Relaxed structures: MoC

In MoC, one Mo atom in 18 was replaced by Rh, Er or Lu. All runs used one cell of 36 atoms, in which the atoms and the lattice relaxed.

MoC (P-6m2), relaxed in HSE03:
{"group": "P-6m2", "cell": {"a": 2.89, "c": 2.803}, "sites": [["C", "1f", "2/3", "1/3", 0.5], ["Mo", "1a", 0, 0, 0]]}

Rh substituting for Mo in MoC (P-6m2), 1 in 18, relaxed in r2SCAN:
{"group": "R3m", "cell": {"a": 8.731, "c": 16.877}, "sites": [["C", "9b", 0.2197, 0.4394, 0.7499], ["C", "9b", 0.22, 0.44, 0.5833], ["C", "9b", 0.2207, 0.1104, 0.2496], ["C", "9b", 0.2213, 0.1107, 0.4165], ["C", "9b", 0.2215, 0.443, 0.2507], ["C", "9b", 0.2219, 0.4438, 0.4169], ["Mo", "3a", 0, 0, 0.166], ["Mo", "3a", 0, 0, 0.3333], ["Mo", "3a", 0, 0, 0.5003], ["Mo", "3a", 0, 0, 0.6667], ["Mo", "3a", 0, 0, 0.8336], ["Mo", "18c", 0.0001, 0.3329, 0.1667], ["Mo", "18c", 0.0002, 0.3344, 0.3333], ["Rh", "3a", 0, 0, 0]]}

Rh substituting for Mo in MoC (P-6m2), 1 in 18, relaxed in PBEsol:
{"group": "R3m", "cell": {"a": 8.67, "c": 16.807}, "sites": [["C", "9b", 0.2199, 0.4398, 0.75], ["C", "9b", 0.2202, 0.4405, 0.5833], ["C", "9b", 0.2207, 0.1104, 0.2497], ["C", "9b", 0.2213, 0.1106, 0.4165], ["C", "9b", 0.2215, 0.4431, 0.2506], ["C", "9b", 0.2219, 0.4438, 0.4168], ["Mo", "3a", 0, 0, 0.1661], ["Mo", "3a", 0, 0, 0.3333], ["Mo", "3a", 0, 0, 0.5003], ["Mo", "3a", 0, 0, 0.6667], ["Mo", "3a", 0, 0, 0.8335], ["Mo", "18c", 0.0001, 0.3329, "1/6"], ["Mo", "18c", 0.0008, 0.3334, 0.6666], ["Rh", "3a", 0, 0, 0.9999]]}

Rh substituting for Mo in MoC (P-6m2), 1 in 18, relaxed in r2SCAN+SOC:
{"group": "R3m", "cell": {"a": 8.731, "c": 16.877}, "sites": [["C", "9b", 0.2197, 0.4394, 0.7499], ["C", "9b", 0.22, 0.44, 0.5833], ["C", "9b", 0.2207, 0.1104, 0.2496], ["C", "9b", 0.2214, 0.1107, 0.4165], ["C", "9b", 0.2215, 0.443, 0.2507], ["C", "9b", 0.2219, 0.4438, 0.4169], ["Mo", "3a", 0, 0, 0.166], ["Mo", "3a", 0, 0, 0.3333], ["Mo", "3a", 0, 0, 0.5003], ["Mo", "3a", 0, 0, 0.6667], ["Mo", "3a", 0, 0, 0.8336], ["Mo", "18c", 0.0001, 0.3329, 0.1667], ["Mo", "18c", 0.0002, 0.3344, 0.3333], ["Rh", "3a", 0, 0, 0.9999]]}

Rh substituting for Mo in MoC (P-6m2), 1 in 18, relaxed in HSE03:
{"group": "R3m", "cell": {"a": 8.67, "c": 16.782}, "sites": [["C", "9b", 0.2197, 0.4395, 0.7496], ["C", "9b", 0.2201, 0.4402, 0.5836], ["C", "9b", 0.2205, 0.1102, 0.2495], ["C", "9b", 0.2213, 0.1106, 0.4165], ["C", "9b", 0.2214, 0.4428, 0.2507], ["C", "9b", 0.2219, 0.4437, 0.4169], ["Mo", "3a", 0, 0, 0.166], ["Mo", "3a", 0, 0, 0.3333], ["Mo", "3a", 0, 0, 0.5004], ["Mo", "3a", 0, 0, 0.6667], ["Mo", "3a", 0, 0, 0.8334], ["Mo", "18c", 0.0002, 0.3344, 0.3333], ["Mo", "18c", 0.0002, 0.3329, 0.1667], ["Rh", "3a", 0, 0, 0.9999]]}

Rh substituting for Mo in MoC (P-6m2), 1 in 18, relaxed in HSE06:
{"group": "R3m", "cell": {"a": 8.664, "c": 16.775}, "sites": [["C", "9b", 0.2198, 0.4396, 0.7496], ["C", "9b", 0.2202, 0.4404, 0.5837], ["C", "9b", 0.2205, 0.1102, 0.2496], ["C", "9b", 0.2213, 0.1106, 0.4165], ["C", "9b", 0.2214, 0.4428, 0.2507], ["C", "9b", 0.2218, 0.4437, 0.4169], ["Mo", "3a", 0, 0, 0.1661], ["Mo", "3a", 0, 0, 0.3333], ["Mo", "3a", 0, 0, 0.5004], ["Mo", "3a", 0, 0, 0.6667], ["Mo", "3a", 0, 0, 0.8334], ["Mo", "18c", 0.0002, 0.3329, 0.1667], ["Mo", "18c", 0.0002, 0.3344, 0.3333], ["Rh", "3a", 0, 0, 0.9999]]}

Lu substituting for Mo in MoC (P-6m2), 1 in 18, relaxed in r2SCAN:
{"group": "R3m", "cell": {"a": 8.797, "c": 16.97}, "sites": [["C", "9b", 0.2172, 0.4344, 0.755], ["C", "9b", 0.2176, 0.4353, 0.578], ["C", "9b", 0.2211, 0.1106, 0.4161], ["C", "9b", 0.2215, 0.443, 0.4162], ["C", "9b", 0.2218, 0.4436, 0.9174], ["C", "9b", 0.222, 0.111, 0.5839], ["Lu", "3a", 0, 0, 0.0001], ["Mo", "3a", 0, 0, 0.1677], ["Mo", "3a", 0, 0, 0.3335], ["Mo", "3a", 0, 0, 0.5], ["Mo", "3a", 0, 0, 0.6664], ["Mo", "3a", 0, 0, 0.8322], ["Mo", "18c", 0.0004, 0.3349, "1/6"], ["Mo", "18c", 0.0035, 0.3342, 0.3334]]}

Lu substituting for Mo in MoC (P-6m2), 1 in 18, relaxed in PBEsol:
{"group": "R3m", "cell": {"a": 8.734, "c": 16.897}, "sites": [["C", "9b", 0.2171, 0.4343, 0.7547], ["C", "9b", 0.2176, 0.4351, 0.5784], ["C", "9b", 0.2213, 0.1106, 0.4161], ["C", "9b", 0.2217, 0.1109, 0.5838], ["C", "9b", 0.2217, 0.4434, 0.4164], ["C", "9b", 0.2218, 0.4437, 0.9173], ["Lu", "3a", 0, 0, 0.0001], ["Mo", "3a", 0, 0, 0.1676], ["Mo", "3a", 0, 0, 0.3334], ["Mo", "3a", 0, 0, 0.5], ["Mo", "3a", 0, 0, 0.6665], ["Mo", "3a", 0, 0, 0.8324], ["Mo", "18c", 0.0005, 0.3348, 0.1667], ["Mo", "18c", 0.0034, 0.3343, 0.3334]]}

Lu substituting for Mo in MoC (P-6m2), 1 in 18, relaxed in r2SCAN+SOC:
{"group": "R3m", "cell": {"a": 8.797, "c": 16.968}, "sites": [["C", "9b", 0.2173, 0.4345, 0.755], ["C", "9b", 0.2177, 0.4354, 0.5781], ["C", "9b", 0.2212, 0.1106, 0.4161], ["C", "9b", 0.2215, 0.443, 0.4162], ["C", "9b", 0.2218, 0.4436, 0.9174], ["C", "9b", 0.222, 0.111, 0.5839], ["Lu", "3a", 0, 0, 0.0001], ["Mo", "3a", 0, 0, 0.1676], ["Mo", "3a", 0, 0, 0.3335], ["Mo", "3a", 0, 0, 0.5], ["Mo", "3a", 0, 0, 0.6664], ["Mo", "3a", 0, 0, 0.8322], ["Mo", "18c", 0.0004, 0.3349, 0.1667], ["Mo", "18c", 0.0035, 0.3342, 0.3334]]}

Lu substituting for Mo in MoC (P-6m2), 1 in 18, relaxed in HSE03:
{"group": "R3m", "cell": {"a": 8.74, "c": 16.882}, "sites": [["C", "9b", 0.2168, 0.4336, 0.7553], ["C", "9b", 0.2172, 0.4345, 0.5777], ["C", "9b", 0.2209, 0.1105, 0.416], ["C", "9b", 0.2213, 0.4425, 0.4162], ["C", "9b", 0.2218, 0.4437, 0.9174], ["C", "9b", 0.2222, 0.1111, 0.584], ["Lu", "3a", 0, 0, 0], ["Mo", "3a", 0, 0, 0.1677], ["Mo", "3a", 0, 0, 0.3335], ["Mo", "3a", 0, 0, 0.5], ["Mo", "3a", 0, 0, 0.6665], ["Mo", "3a", 0, 0, 0.832], ["Mo", "18c", 0.0005, 0.335, 0.1667], ["Mo", "18c", 0.0037, 0.3344, 0.3334]]}

Lu substituting for Mo in MoC (P-6m2), 1 in 18, relaxed in HSE06:
{"group": "R3m", "cell": {"a": 8.735, "c": 16.874}, "sites": [["C", "9b", 0.2169, 0.4337, 0.7554], ["C", "9b", 0.2173, 0.4345, 0.5776], ["C", "9b", 0.2209, 0.1104, 0.416], ["C", "9b", 0.2211, 0.4423, 0.4161], ["C", "9b", 0.2219, 0.4437, 0.9174], ["C", "9b", 0.2221, 0.4443, 0.2508], ["Lu", "3a", 0, 0, 0], ["Mo", "3a", 0, 0, 0.1677], ["Mo", "3a", 0, 0, 0.3335], ["Mo", "3a", 0, 0, 0.5001], ["Mo", "3a", 0, 0, 0.6665], ["Mo", "3a", 0, 0, 0.832], ["Mo", "18c", 0.0006, 0.3349, 0.1667], ["Mo", "18c", 0.0036, 0.3345, 0.3334]]}
